Relaxed structures: GaAlB2N4

The amount of Ge in GaAlB2N4 was varied, by putting it in place of one Ga atom (site 1 of 2) in cells of 64 and 32 atoms. In each cell the atoms and the lattice relaxed.

GaAlB2N4 (P3m1), relaxed in r2SCAN (our DFT code):
{"group": "P3m1", "cell": {"a": 2.861, "c": 18.921}, "sites": [["Al", "1a", 0, 0, 0.2735], ["Al", "1a", 0, 0, 0.9927], ["B", "1a", 0, 0, 0.5111], ["B", "1a", 0, 0, 0.7309], ["B", "1b", "1/3", "2/3", 0.4012], ["B", "1b", "1/3", "2/3", 0.6211], ["Ga", "1b", "1/3", "2/3", 0.1345], ["Ga", "1b", "1/3", "2/3", 0.8539], ["N", "1a", 0, 0, 0.0902], ["N", "1a", 0, 0, 0.373], ["N", "1a", 0, 0, 0.5925], ["N", "1a", 0, 0, 0.8106], ["N", "1b", "1/3", "2/3", 0.2352], ["N", "1b", "1/3", "2/3", 0.4827], ["N", "1b", "1/3", "2/3", 0.7024], ["N", "1b", "1/3", "2/3", 0.9545]]}

GaAlB2N4 (P3m1), relaxed in vdW-DF3-opt2 (Quantum ESPRESSO):
{"group": "P3m1", "cell": {"a": 2.869, "c": 19.027}, "sites": [["Al", "1a", 0, 0, 0.2739], ["Al", "1a", 0, 0, 0.9926], ["B", "1a", 0, 0, 0.5111], ["B", "1a", 0, 0, 0.7305], ["B", "1b", "1/3", "2/3", 0.4014], ["B", "1b", "1/3", "2/3", 0.6209], ["Ga", "1b", "1/3", "2/3", 0.1348], ["Ga", "1b", "1/3", "2/3", 0.8538], ["N", "1a", 0, 0, 0.0902], ["N", "1a", 0, 0, 0.3735], ["N", "1a", 0, 0, 0.5926], ["N", "1a", 0, 0, 0.8102], ["N", "1b", "1/3", "2/3", 0.2353], ["N", "1b", "1/3", "2/3", 0.483], ["N", "1b", "1/3", "2/3", 0.7022], ["N", "1b", "1/3", "2/3", 0.9542]]}

GaAlB2N4 (P3m1), relaxed in r2SCAN+D3(BJ) (our DFT code):
{"group": "P3m1", "cell": {"a": 2.852, "c": 18.882}, "sites": [["Al", "1a", 0, 0, 0.2735], ["Al", "1a", 0, 0, 0.9928], ["B", "1a", 0, 0, 0.5111], ["B", "1a", 0, 0, 0.7309], ["B", "1b", "1/3", "2/3", 0.4012], ["B", "1b", "1/3", "2/3", 0.621], ["Ga", "1b", "1/3", "2/3", 0.1346], ["Ga", "1b", "1/3", "2/3", 0.854], ["N", "1a", 0, 0, 0.0902], ["N", "1a", 0, 0, 0.373], ["N", "1a", 0, 0, 0.5925], ["N", "1a", 0, 0, 0.8106], ["N", "1b", "1/3", "2/3", 0.2351], ["N", "1b", "1/3", "2/3", 0.4827], ["N", "1b", "1/3", "2/3", 0.7024], ["N", "1b", "1/3", "2/3", 0.9545]]}

GaAlB2N4 (P3m1), relaxed in HSE06 (our DFT code):
{"group": "P3m1", "cell": {"a": 2.852, "c": 18.89}, "sites": [["Al", "1a", 0, 0, 0.2741], ["Al", "1a", 0, 0, 0.9927], ["B", "1a", 0, 0, 0.5111], ["B", "1a", 0, 0, 0.7302], ["B", "1b", "1/3", "2/3", 0.4016], ["B", "1b", "1/3", "2/3", 0.6207], ["Ga", "1b", "1/3", "2/3", 0.1346], ["Ga", "1b", "1/3", "2/3", 0.8534], ["N", "1a", 0, 0, 0.0903], ["N", "1a", 0, 0, 0.3737], ["N", "1a", 0, 0, 0.5926], ["N", "1a", 0, 0, 0.8101], ["N", "1b", "1/3", "2/3", 0.2355], ["N", "1b", "1/3", "2/3", 0.4831], ["N", "1b", "1/3", "2/3", 0.7021], ["N", "1b", "1/3", "2/3", 0.9542]]}

GaAlB2N4 (P3m1), relaxed in HISS (our DFT code):
{"group": "P3m1", "cell": {"a": 2.839, "c": 18.79}, "sites": [["Al", "1a", 0, 0, 0.2737], ["Al", "1a", 0, 0, 0.9927], ["B", "1a", 0, 0, 0.511], ["B", "1a", 0, 0, 0.7305], ["B", "1b", "1/3", "2/3", 0.4013], ["B", "1b", "1/3", "2/3", 0.6208], ["Ga", "1b", "1/3", "2/3", 0.1345], ["Ga", "1b", "1/3", "2/3", 0.8536], ["N", "1a", 0, 0, 0.0905], ["N", "1a", 0, 0, 0.3734], ["N", "1a", 0, 0, 0.5926], ["N", "1a", 0, 0, 0.8106], ["N", "1b", "1/3", "2/3", 0.2352], ["N", "1b", "1/3", "2/3", 0.483], ["N", "1b", "1/3", "2/3", 0.7024], ["N", "1b", "1/3", "2/3", 0.9543]]}

Ge substituting for Ga (site 1 of 2) in GaAlB2N4 (P3m1), 12.5% Ge, relaxed in r2SCAN (our DFT code):
{"group": "P3m1", "cell": {"a": 5.713, "c": 19.045}, "sites": [["Al", "1b", "1/3", "2/3", 0.2742], ["Al", "1b", "1/3", "2/3", 0.9913], ["Al", "3d", 0.3352, 0.1676, 0.2761], ["Al", "3d", 0.3374, 0.1687, 0.9905], ["B", "1a", 0, 0, 0.4024], ["B", "1a", 0, 0, 0.621], ["B", "1b", "1/3", "2/3", 0.5117], ["B", "1b", "1/3", "2/3", 0.7298], ["B", "3d", 0.3328, 0.1664, 0.7302], ["B", "3d", 0.3334, 0.1667, 0.5118], ["B", "3d", 0.5, 0.0001, 0.621], ["B", "3d", 0.5012, 0.0024, 0.4026], ["Ga", "1a", 0, 0, 0.8535], ["Ga", "3d", 0.0012, 0.5006, 0.8522], ["Ga", "3d", 0.0015, 0.5007, 0.1355], ["Ge", "1a", 0, 0, 0.1325], ["N", "1a", 0, 0, 0.2429], ["N", "1a", 0, 0, 0.4834], ["N", "1a", 0, 0, 0.7019], ["N", "1a", 0, 0, 0.9542], ["N", "1b", "1/3", "2/3", 0.0892], ["N", "1b", "1/3", "2/3", 0.3736], ["N", "1b", "1/3", "2/3", 0.5927], ["N", "1b", "1/3", "2/3", 0.8087], ["N", "3d", 0.0004, 0.5002, 0.4836], ["N", "3d", 0.0019, 0.501, 0.9523], ["N", "3d", 0.3326, 0.1663, 0.8096], ["N", "3d", 0.3332, 0.1666, 0.5927], ["N", "3d", 0.3341, 0.1671, 0.0885], ["N", "3d", 0.3372, 0.1686, 0.3749], ["N", "3d", 0.5001, 0.0001, 0.7018], ["N", "3d", 0.5006, 0.0012, 0.2355]]}

Ge substituting for Ga (site 1 of 2) in GaAlB2N4 (P3m1), 12.5% Ge, relaxed in PBEsol (our DFT code):
{"group": "P3m1", "cell": {"a": 5.7, "c": 19.07}, "sites": [["Al", "1b", "1/3", "2/3", 0.2751], ["Al", "1b", "1/3", "2/3", 0.9908], ["Al", "3d", 0.3348, 0.1674, 0.2765], ["Al", "3d", 0.3385, 0.1693, 0.9909], ["B", "1a", 0, 0, 0.4026], ["B", "1a", 0, 0, 0.6206], ["B", "1b", "1/3", "2/3", 0.5118], ["B", "1b", "1/3", "2/3", 0.729], ["B", "3d", 0.3325, 0.1663, 0.7296], ["B", "3d", 0.3333, 0.1667, 0.5117], ["B", "3d", 0.5001, 0.0002, 0.6206], ["B", "3d", 0.5008, 0.0016, 0.4029], ["Ga", "1a", 0, 0, 0.8537], ["Ga", "3d", 0.0012, 0.5006, 0.8519], ["Ga", "3d", 0.0023, 0.5012, 0.1359], ["Ge", "1a", 0, 0, 0.1337], ["N", "1a", 0, 0, 0.2406], ["N", "1a", 0, 0, 0.4837], ["N", "1a", 0, 0, 0.7015], ["N", "1a", 0, 0, 0.9543], ["N", "1b", "1/3", "2/3", 0.0889], ["N", "1b", "1/3", "2/3", 0.3747], ["N", "1b", "1/3", "2/3", 0.5927], ["N", "1b", "1/3", "2/3", 0.8078], ["N", "3d", 0.0003, 0.5002, 0.484], ["N", "3d", 0.0018, 0.5009, 0.9515], ["N", "3d", 0.3322, 0.1661, 0.8089], ["N", "3d", 0.3332, 0.1666, 0.5927], ["N", "3d", 0.3336, 0.1668, 0.0894], ["N", "3d", 0.3361, 0.1681, 0.3757], ["N", "3d", 0.5001, 0.0001, 0.7015], ["N", "3d", 0.5005, 0.0009, 0.2358]]}

Ge substituting for Ga (site 1 of 2) in GaAlB2N4 (P3m1), 12.5% Ge, relaxed in vdW-DF3-opt2 (Quantum ESPRESSO):
{"group": "P3m1", "cell": {"a": 5.729, "c": 19.15}, "sites": [["Al", "1b", "1/3", "2/3", 0.2746], ["Al", "1b", "1/3", "2/3", 0.9913], ["Al", "3d", 0.3354, 0.1677, 0.2764], ["Al", "3d", 0.3373, 0.1687, 0.9904], ["B", "1a", 0, 0, 0.4025], ["B", "1a", 0, 0, 0.6208], ["B", "1b", "1/3", "2/3", 0.5118], ["B", "1b", "1/3", "2/3", 0.7294], ["B", "3d", 0.3328, 0.1664, 0.7298], ["B", "3d", 0.3333, 0.1667, 0.5118], ["B", "3d", 0.5001, 0.0001, 0.6208], ["B", "3d", 0.5011, 0.0022, 0.4029], ["Ga", "1a", 0, 0, 0.8534], ["Ga", "3d", 0.0012, 0.5006, 0.8521], ["Ga", "3d", 0.0013, 0.5007, 0.1357], ["Ge", "1a", 0, 0, 0.1331], ["N", "1a", 0, 0, 0.2428], ["N", "1a", 0, 0, 0.4836], ["N", "1a", 0, 0, 0.7017], ["N", "1a", 0, 0, 0.9539], ["N", "1b", "1/3", "2/3", 0.0894], ["N", "1b", "1/3", "2/3", 0.3742], ["N", "1b", "1/3", "2/3", 0.5928], ["N", "1b", "1/3", "2/3", 0.8083], ["N", "3d", 0.0004, 0.5002, 0.4839], ["N", "3d", 0.002, 0.501, 0.9519], ["N", "3d", 0.3326, 0.1663, 0.8092], ["N", "3d", 0.3332, 0.1666, 0.5927], ["N", "3d", 0.3345, 0.1672, 0.0885], ["N", "3d", 0.3371, 0.1686, 0.3755], ["N", "3d", 0.5001, 0.0001, 0.7017], ["N", "3d", 0.5006, 0.0012, 0.2356]]}

Ge substituting for Ga (site 1 of 2) in GaAlB2N4 (P3m1), 12.5% Ge, relaxed in r2SCAN+D3(BJ) (our DFT code):
{"group": "P3m1", "cell": {"a": 5.695, "c": 19.004}, "sites": [["Al", "1b", "1/3", "2/3", 0.2743], ["Al", "1b", "1/3", "2/3", 0.9914], ["Al", "3d", 0.3352, 0.1676, 0.2761], ["Al", "3d", 0.3375, 0.1688, 0.9906], ["B", "1a", 0, 0, 0.4023], ["B", "1a", 0, 0, 0.621], ["B", "1b", "1/3", "2/3", 0.5117], ["B", "1b", "1/3", "2/3", 0.7297], ["B", "3d", 0.3328, 0.1664, 0.7302], ["B", "3d", 0.3333, 0.1667, 0.5117], ["B", "3d", 0.5001, 0.0001, 0.621], ["B", "3d", 0.5011, 0.0022, 0.4025], ["Ga", "1a", 0, 0, 0.8537], ["Ga", "3d", 0.0011, 0.5006, 0.8523], ["Ga", "3d", 0.0015, 0.5008, 0.1355], ["Ge", "1a", 0, 0, 0.1327], ["N", "1a", 0, 0, 0.2426], ["N", "1a", 0, 0, 0.4834], ["N", "1a", 0, 0, 0.7019], ["N", "1a", 0, 0, 0.9543], ["N", "1b", "1/3", "2/3", 0.0891], ["N", "1b", "1/3", "2/3", 0.3736], ["N", "1b", "1/3", "2/3", 0.5927], ["N", "1b", "1/3", "2/3", 0.8087], ["N", "3d", 0.0004, 0.5002, 0.4836], ["N", "3d", 0.002, 0.501, 0.9523], ["N", "3d", 0.3326, 0.1663, 0.8096], ["N", "3d", 0.3332, 0.1666, 0.5927], ["N", "3d", 0.3341, 0.167, 0.0886], ["N", "3d", 0.337, 0.1685, 0.3749], ["N", "3d", 0.5001, 0.0001, 0.7019], ["N", "3d", 0.5006, 0.0012, 0.2355]]}

Ge substituting for Ga (site 1 of 2) in GaAlB2N4 (P3m1), 12.5% Ge, relaxed in HSE06 (VASP):
{"group": "P3m1", "cell": {"a": 5.692, "c": 19.001}, "sites": [["Al", "1b", "1/3", "2/3", 0.2749], ["Al", "1b", "1/3", "2/3", 0.9911], ["Al", "3d", 0.3346, 0.1673, 0.2765], ["Al", "3d", 0.3382, 0.1691, 0.9907], ["B", "1a", 0, 0, 0.4025], ["B", "1a", 0, 0, 0.6207], ["B", "1b", "1/3", "2/3", 0.5117], ["B", "1b", "1/3", "2/3", 0.7292], ["B", "3d", 0.3326, 0.1663, 0.7297], ["B", "3d", 0.3333, 0.1667, 0.5117], ["B", "3d", 0.5001, 0.0002, 0.6207], ["B", "3d", 0.501, 0.0019, 0.4028], ["Ga", "1a", 0, 0, 0.8534], ["Ga", "3d", 0.0012, 0.5006, 0.8517], ["Ga", "3d", 0.0019, 0.5009, 0.1357], ["Ge", "1a", 0, 0, 0.1326], ["N", "1a", 0, 0, 0.2416], ["N", "1a", 0, 0, 0.4837], ["N", "1a", 0, 0, 0.7017], ["N", "1a", 0, 0, 0.9544], ["N", "1b", "1/3", "2/3", 0.0892], ["N", "1b", "1/3", "2/3", 0.3743], ["N", "1b", "1/3", "2/3", 0.5928], ["N", "1b", "1/3", "2/3", 0.8083], ["N", "3d", 0.0004, 0.5002, 0.4839], ["N", "3d", 0.002, 0.501, 0.9519], ["N", "3d", 0.3323, 0.1662, 0.8093], ["N", "3d", 0.3332, 0.1666, 0.5927], ["N", "3d", 0.3335, 0.1668, 0.0891], ["N", "3d", 0.3366, 0.1683, 0.3754], ["N", "3d", 0.5001, 0.0001, 0.7017], ["N", "3d", 0.5005, 0.0011, 0.2359]]}

Ge substituting for Ga (site 1 of 2) in GaAlB2N4 (P3m1), 25% Ge, spin-polarized, relaxed in r2SCAN (our DFT code):
32
Lattice="2.8494 0 0 -1.4247 2.4676 0 0 0 38.2238" pbc="T T T"
N 1.425 0.823 1.578
Ge 0 0 2.607
N 0 0 4.658
Al 1.425 0.823 5.374
N 1.425 0.823 7.263
B 0 0 7.792
N 0 0 9.338
B 1.425 0.823 9.873
N 1.425 0.823 11.416
B 0 0 11.954
N 0 0 13.495
B 1.425 0.823 14.033
N 1.425 0.823 15.543
Ga 0 0 16.367
N 0 0 18.27
Al 1.425 0.823 18.996
N 1.425 0.823 20.841
Ga 0 0 21.684
N 0 0 23.589
Al 1.425 0.823 24.317
N 1.425 0.823 26.202
B 0 0 26.734
N 0 0 28.279
B 1.425 0.823 28.815
N 1.425 0.823 30.357
B 0 0 30.895
N 0 0 32.436
B 1.425 0.823 32.974
N 1.425 0.823 34.485
Ga 0 0 35.308
N 0 0 37.214
Al 1.425 0.823 37.94

Ge substituting for Ga (site 1 of 2) in GaAlB2N4 (P3m1), 25% Ge, spin-polarized, relaxed in PBEsol (our DFT code):
32
Lattice="2.8434 0 0 -1.4217 2.4624 0 0 0 38.3159" pbc="T T T"
N 1.422 0.821 1.588
Ge 0 0 2.62
N 0 0 4.671
Al 1.422 0.821 5.413
N 1.422 0.821 7.309
B 0 0 7.828
N 0 0 9.376
B 1.422 0.821 9.905
N 1.422 0.821 11.451
B 0 0 11.982
N 0 0 13.526
B 1.422 0.821 14.057
N 1.422 0.821 15.569
Ga 0 0 16.403
N 0 0 18.304
Al 1.422 0.821 19.042
N 1.422 0.821 20.893
Ga 0 0 21.743
N 0 0 23.647
Al 1.422 0.821 24.388
N 1.422 0.821 26.281
B 0 0 26.803
N 0 0 28.351
B 1.422 0.821 28.88
N 1.422 0.821 30.426
B 0 0 30.957
N 0 0 32.501
B 1.422 0.821 33.032
N 1.422 0.821 34.543
Ga 0 0 35.379
N 0 0 37.284
Al 1.422 0.821 38.023

Ge substituting for Ga (site 1 of 2) in GaAlB2N4 (P3m1), 25% Ge, spin-polarized, relaxed in r2SCAN+D3(BJ) (our DFT code):
32
Lattice="2.8408 0 0 -1.4204 2.4602 0 0 0 38.1391" pbc="T T T"
N 1.42 0.82 1.575
Ge 0 0 2.604
N 0 0 4.644
Al 1.42 0.82 5.362
N 1.42 0.82 7.244
B 0 0 7.772
N 0 0 9.315
B 1.42 0.82 9.849
N 1.42 0.82 11.389
B 0 0 11.926
N 0 0 13.464
B 1.42 0.82 14
N 1.42 0.82 15.507
Ga 0 0 16.332
N 0 0 18.229
Al 1.42 0.82 18.955
N 1.42 0.82 20.795
Ga 0 0 21.637
N 0 0 23.537
Al 1.42 0.82 24.265
N 1.42 0.82 26.145
B 0 0 26.675
N 0 0 28.217
B 1.42 0.82 28.751
N 1.42 0.82 30.291
B 0 0 30.828
N 0 0 32.366
B 1.42 0.82 32.902
N 1.42 0.82 34.41
Ga 0 0 35.234
N 0 0 37.134
Al 1.42 0.82 37.859

Ge substituting for Ga (site 1 of 2) in GaAlB2N4 (P3m1), 25% Ge, spin-polarized, relaxed in HISS (our DFT code):
32
Lattice="2.8265 0 0 -1.4133 2.4478 0 0 0 37.9288" pbc="T T T"
N 1.413 0.816 1.586
Ge 0 0 2.595
N 0 0 4.603
Al 1.413 0.816 5.324
N 1.413 0.816 7.2
B 0 0 7.721
N 0 0 9.259
B 1.413 0.816 9.784
N 1.413 0.816 11.32
B 0 0 11.848
N 0 0 13.383
B 1.413 0.816 13.91
N 1.413 0.816 15.416
Ga 0 0 16.23
N 0 0 18.122
Al 1.413 0.816 18.847
N 1.413 0.816 20.684
Ga 0 0 21.516
N 0 0 23.41
Al 1.413 0.816 24.137
N 1.413 0.816 26.011
B 0 0 26.534
N 0 0 28.071
B 1.413 0.816 28.597
N 1.413 0.816 30.133
B 0 0 30.66
N 0 0 32.195
B 1.413 0.816 32.722
N 1.413 0.816 34.229
Ga 0 0 35.043
N 0 0 36.936
Al 1.413 0.816 37.661
